Relaxed structures: Pb2CGe

A uniaxial stress strained Pb2CGe along [0001]. Positive strain is tensile. Indices refer to the conventional cell of the ordered crystal (R3m). The atoms and the rest of the lattice relaxed, so that the only stress is the imposed one.

Pb2CGe (R3m), -0.75% uniaxial strain along [0001], relaxed in PBEsol (GPAW):
{"group": "R3m", "cell": {"a": 4.051, "c": 20.698}, "sites": [["C", "3a", 0, 0, 0.0002], ["Ge", "3a", 0, 0, 0.5035], ["Pb", "3a", 0, 0, 0.1101], ["Pb", "3a", 0, 0, 0.6362]]}

Pb2CGe (R3m), +1.5% uniaxial strain along [0001], other dimensions held, relaxed in PBEsol (GPAW):
{"group": "R3m", "cell": {"a": 4.042, "c": 21.167}, "sites": [["C", "3a", 0, 0, 0.0009], ["Ge", "3a", 0, 0, 0.5039], ["Pb", "3a", 0, 0, 0.109], ["Pb", "3a", 0, 0, 0.6362]]}
